Relaxed structures: Ti2MoCu

Films of Ti2MoCu with (110) faces were cut to different thicknesses. Each has the bulk's composition, and bare surfaces. The in-plane lattice was held at the bulk's, and all atoms relaxed.

The (110) surface of Ti2MoCu (P4/mmm), 4.5 Å film, relaxed in r2SCAN:
8
Lattice="5.9643 0 0 0 4.4938 0 0 0 15.2314" pbc="T T F"
Mo 0 0 6.599
Ti 1.411 2.247 6.561
Ti 4.553 2.247 6.561
Cu 2.982 0 6.679
Mo 0 2.247 8.633
Cu 2.982 2.247 8.553
Ti 1.411 0 8.671
Ti 4.553 0 8.671

The (110) surface of Ti2MoCu (P4/mmm), 4.5 Å film, relaxed in PBEsol:
8
Lattice="5.9012 0 0 0 4.4631 0 0 0 15.2314" pbc="T T F"
Mo 0 0 6.618
Ti 1.403 2.232 6.554
Ti 4.498 2.232 6.554
Cu 2.951 0 6.676
Mo 0 2.232 8.613
Cu 2.951 2.232 8.555
Ti 1.403 0 8.678
Ti 4.498 0 8.678

The (110) surface of Ti2MoCu (P4/mmm), 6.7 Å film, relaxed in r2SCAN:
12
Lattice="5.9643 0 0 0 4.4938 0 0 0 17.4628" pbc="T T F"
Mo 0 0 6.543
Cu 2.982 0 6.633
Ti 1.436 2.247 6.56
Ti 4.528 2.247 6.56
Ti 1.459 0 8.731
Ti 4.506 0 8.731
Mo 0 2.247 8.731
Cu 2.982 2.247 8.731
Cu 2.982 0 10.83
Mo 0 0 10.919
Ti 1.436 2.247 10.903
Ti 4.528 2.247 10.903

The (110) surface of Ti2MoCu (P4/mmm), 6.7 Å film, relaxed in PBEsol:
12
Lattice="5.9012 0 0 0 4.4631 0 0 0 17.4628" pbc="T T F"
Mo 0 0 6.576
Cu 2.951 0 6.633
Ti 1.422 2.232 6.559
Ti 4.48 2.232 6.559
Ti 1.446 0 8.731
Ti 4.455 0 8.731
Mo 0 2.232 8.731
Cu 2.951 2.232 8.731
Cu 2.951 0 10.83
Mo 0 0 10.887
Ti 1.422 2.232 10.903
Ti 4.48 2.232 10.903

The (110) surface of Ti2MoCu (P4/mmm), 8.9 Å film, relaxed in r2SCAN:
16
Lattice="5.9643 0 0 0 4.4938 0 0 0 19.6942" pbc="T T F"
Mo 0 0 6.546
Cu 2.982 0 6.624
Ti 1.424 2.247 6.567
Ti 4.54 2.247 6.567
Ti 1.46 0 8.705
Ti 4.504 0 8.705
Mo 0 2.247 8.726
Cu 2.982 2.247 8.706
Mo 0 0 10.968
Cu 2.982 0 10.988
Ti 1.46 2.247 10.989
Ti 4.504 2.247 10.989
Ti 1.424 0 13.127
Ti 4.54 0 13.127
Mo 0 2.247 13.148
Cu 2.982 2.247 13.07

The (110) surface of Ti2MoCu (P4/mmm), 8.9 Å film, relaxed in PBEsol:
16
Lattice="5.9012 0 0 0 4.4631 0 0 0 19.6942" pbc="T T F"
Mo 0 0 6.587
Cu 2.951 0 6.635
Ti 1.409 2.232 6.571
Ti 4.492 2.232 6.571
Ti 1.448 0 8.719
Ti 4.453 0 8.719
Mo 0 2.232 8.734
Cu 2.951 2.232 8.708
Mo 0 0 10.96
Cu 2.951 0 10.986
Ti 1.448 2.232 10.975
Ti 4.453 2.232 10.975
Ti 1.409 0 13.123
Ti 4.492 0 13.123
Mo 0 2.232 13.107
Cu 2.951 2.232 13.06
